Relaxed structures: Ga2O3

Films of Ga2O3 were cut with (001) or (100) faces. Each has the bulk's composition, and bare surfaces. The in-plane lattice was held at the bulk's, and all atoms relaxed.

The (001) surface of Ga2O3 (C2/m), 11.3 Å film, relaxed in PBEsol (VASP):
20
Lattice="3.0502 0 0 -1.5251 6.1409 0 0 0 23.5856" pbc="T T F"
O 0 1.541 6.595
O 0 5.011 7.196
Ga 0 3.087 7.507
Ga 1.525 6.129 7.527
O 1.525 3.013 8.565
O 0 0.388 9.414
Ga 1.525 3.462 10.335
O 0 4.45 10.511
Ga 1.525 0.236 10.592
O 1.525 1.996 11.454
O 0 0.009 12.132
Ga 0 1.769 12.994
O 0 3.697 13.074
Ga 1.525 4.684 13.25
O 1.525 1.618 14.172
O 1.525 5.134 15.021
Ga 1.525 2.017 16.059
Ga 0 5.059 16.079
O 0 3.135 16.39
O 1.525 0.464 16.99
